Nb4InGeN2 (P-6m2)

This crystal was modelled from V4InGeN2 (P-6m2) by replacing V by Nb.

Method
Structure relaxed by r2SCAN in our DFT code. Also run on that structure: the hybrid HSE06 (our DFT code). Relaxed separately: PBEsol (our DFT code).

Computing times, on virtual CPUs of a shared AMD EPYC server
Method | k-points | One run
r2SCAN (our DFT code) | 14×14×3 | 65 s on 1 CPU
PBEsol (our DFT code) | 14×14×3 | 40 s on 1 CPU
MS-B86bl (VASP) | 14×14×3 | not given
TPSS (VASP) | 14×14×3 | not given
HSE06 (our DFT code) | 11×11×3 | 40 s on 6 CPUs
HISS (our DFT code) | 11×11×3 | 46 s on 6 CPUs
PBEsol+DMFT (w2dynamics) | 16×16×4 | not given
One run is the wall time to compute the 8-atom cell from scratch, at fixed geometry with those k-points, plus any analysis of its bands, orbitals and charges, which differs between methods. DMFT's k-points and times are for primitive cells, which can have fewer atoms, and one run covers its bands and all the iterations of its loop.

The resistivity is only the part that phonons cause in a perfect, ordered crystal, by the Boltzmann equation with harmonic phonons and no thermal expansion. In tests, half of 74 compounds measured 1.1 to 2 times r2SCAN's value, or 1.2 to 2.1 times PBEsol's, in part from their defects. A quarter measured more, carbides often several times as much, and a few about a third less than was computed. The mean over directions is the inverse of the mean conductivity, and is near a polycrystal's value. HSE06 tends to make a metal's bands too wide and its moments too large, so a GGA is often nearer to measurement. The density of states is a broadened average over interpolated bands, and can be 20% or more from the value at the Fermi level itself.

Structure
The crystal is hexagonal (P-6m2). Its primitive cell in fractional coordinates:
a, b, c = 3.229, 3.229, 13.186 Å; α, β, γ = 90°, 90°, 120°
N 0.6667 0.3333 0.2647
N 0.6667 0.3333 0.7353
Nb 0 0 0.3515
Nb 0 0 0.6485
Nb 0.3333 0.6667 0.1812
Nb 0.3333 0.6667 0.8188
Ge 0.3333 0.6667 0.5
In 0 0 0

Properties
Property | Method and value
Formation energy (eV/atom) | r2SCAN gives −0.714, PBEsol gives −0.768
Volume per atom (Å³) | r2SCAN gives 14.88, PBEsol gives 14.56
Resistivity from phonons at 300 K (mean over directions), in μΩ cm | r2SCAN gives 46.5, PBEsol gives 31.6
Bulk modulus (GPa) | PBEsol gives 190
Density of states at E_F (states/eV per atom) | r2SCAN gives 0.45, HSE06 gives 0.38, PBEsol gives 0.47
Shear modulus (GPa) | PBEsol gives 85

It has no band gap in r2SCAN, and the states at the Fermi level are mainly Nb d. It has none in HSE06 or HISS either. Dynamical mean-field theory (PBEsol+DMFT in w2dynamics; U = 3.1 eV and J = 0.48 eV on Nb d; a static U of 6 eV on N p) describes the paramagnet at 600 K. Such results depend on U and J, and some true Mott insulators stay metals. The paramagnet is a Fermi liquid. It has a mass enhancement of 1.1 and no large unscreened d moment.

Stability
At 0 K, r2SCAN finds no imaginary vibration in a supercell of 400 atoms.